Relaxed structures: Pb3As2O8

In Pb3As2O8, a fraction x of the Pb atoms was replaced by Ba. Every composition used one cell of 13 atoms with 3 of these sites, and the atoms and the lattice relaxed.

Pb3As2O8 (C2), relaxed in PBEsol (VASP):
{"group": "C2", "cell": {"a": 9.389, "b": 6.268, "c": 7.468, "beta": 116.06}, "sites": [["As", "4c", 0.0947, 0.4968, 0.7992], ["O", "4c", 0.0274, 0.2772, 0.2895], ["O", "4c", 0.0395, 0.701, 0.24], ["O", "4c", 0.2083, 0.55, 0.676], ["O", "4c", 0.23, 0.4507, 0.0399], ["Pb", "2a", 0, 0.9963, 0], ["Pb", "4c", 0.2219, 0.9379, 0.6199]]}

BaPb2As2O8 (P1), relaxed in PBEsol (VASP):
13
Lattice="4.9143 -3.0181 0.0853 4.8126 2.8698 0.1212 -3.3138 0.0913 6.8558" pbc="T T T"
Pb 0.215 0.076 0.134
O 6.455 -0.451 0.333
As 3.256 -0.124 1.483
O 4.039 -1.542 2.048
O 4.136 1.266 1.956
O 1.668 -0.024 2.162
Ba 6.554 -0.229 2.867
Pb 0.196 -0.256 4.41
O 2.302 -1.378 4.803
O 4.732 0.171 4.912
O 2.174 1.309 5.081
As 3.15 -0.048 5.523
O -0.382 -0.151 6.656

Ba3As2O8 (R-3m), relaxed in PBEsol (VASP):
{"group": "R-3m", "cell": {"a": 5.753, "c": 21.141}, "sites": [["As", "6c", 0, 0, 0.4071], ["Ba", "3a", 0, 0, 0], ["Ba", "6c", 0, 0, 0.2058], ["O", "6c", 0, 0, 0.3264], ["O", "18h", 0.0085, 0.5043, 0.2321]]}
